Relaxed structures: ZnGa2GeN4

In ZnGa2GeN4, every Ge atom was replaced by Si, Sn or Hf. Each began in the structure of ZnGa2GeN4, and the atoms and the lattice relaxed within its symmetry.

ZnGa2HfN4 (I-42m), relaxed in PBEsol:
{"group": "I-42m", "cell": {"a": 4.563, "c": 9.443}, "sites": [["Ga", "4d", 0, 0.5, 0.25], ["Hf", "2b", 0, 0, 0.5], ["N", "8i", 0.2494, 0.2494, 0.1318], ["Zn", "2a", 0, 0, 0]]}

ZnGa2SiN4 (I-42m), held on the lattice of ZnGa2GeN4, relaxed in r2SCAN:
{"group": "I-42m", "cell": {"a": 4.524, "c": 8.867}, "sites": [["Ga", "4d", 0, 0.5, 0.25], ["N", "8i", 0.2219, 0.2219, 0.6203], ["Si", "2b", 0, 0, 0.5], ["Zn", "2a", 0, 0, 0]]}

ZnGa2SiN4 (I-42m), held on the lattice of ZnGa2GeN4, relaxed in PBEsol:
{"group": "I-42m", "cell": {"a": 4.519, "c": 8.878}, "sites": [["Ga", "4d", 0, 0.5, 0.25], ["N", "8i", 0.223, 0.223, 0.6202], ["Si", "2b", 0, 0, 0.5], ["Zn", "2a", 0, 0, 0]]}
